Relaxed structures: AgIn

Films of AgIn with (11-20) faces were cut to different thicknesses. Each has the bulk's composition, and bare surfaces. The in-plane lattice was held at the bulk's, and all atoms relaxed.

The (11-20) surface of AgIn (P-6m2), 4.9 Å film, relaxed in PBE (VASP):
6
Lattice="4.6869 0 0 0 5.6249 0 0 0 16.2409" pbc="T T F"
In 2.343 1.028 6.276
Ag 0 2.652 6.706
In 2.343 3.899 8.12
Ag 0 5.617 8.12
Ag 0 2.652 9.534
In 2.343 1.028 9.965

The (11-20) surface of AgIn (P-6m2), 6.5 Å film, relaxed in PBE (VASP):
8
Lattice="4.6869 0 0 0 5.6249 0 0 0 17.8613" pbc="T T F"
In 2.343 1.169 6.385
Ag 0 2.579 7.256
Ag 0 5.396 7.274
In 2.343 3.981 8.09
In 2.343 1.169 9.771
Ag 0 2.583 10.588
Ag 0 5.391 10.606
In 2.343 3.982 11.476

The (11-20) surface of AgIn (P-6m2), 8.1 Å film, relaxed in PBE (VASP):
10
Lattice="4.6869 0 0 0 5.6249 0 0 0 19.4818" pbc="T T F"
In 2.343 1.005 6.419
Ag 0 2.568 6.926
In 2.343 3.872 7.923
Ag 0 5.568 8.215
In 2.343 1.047 9.741
Ag 0 2.928 9.741
Ag 0 5.568 11.267
In 2.343 3.872 11.559
Ag 0 2.568 12.556
In 2.343 1.005 13.062

The (11-20) surface of AgIn (P-6m2), 9.7 Å film, relaxed in PBE (VASP):
12
Lattice="4.6869 0 0 0 5.6249 0 0 0 21.1022" pbc="T T F"
In 2.343 0.95 6.284
Ag 0 2.485 7.086
In 2.343 3.857 7.915
Ag 0 5.488 8.201
In 2.343 1.092 9.652
Ag 0 3.002 9.924
Ag 0 0.19 11.179
In 2.343 3.905 11.45
Ag 0 2.675 12.902
In 2.343 1.045 13.187
Ag 0 5.298 14.016
In 2.343 3.762 14.818
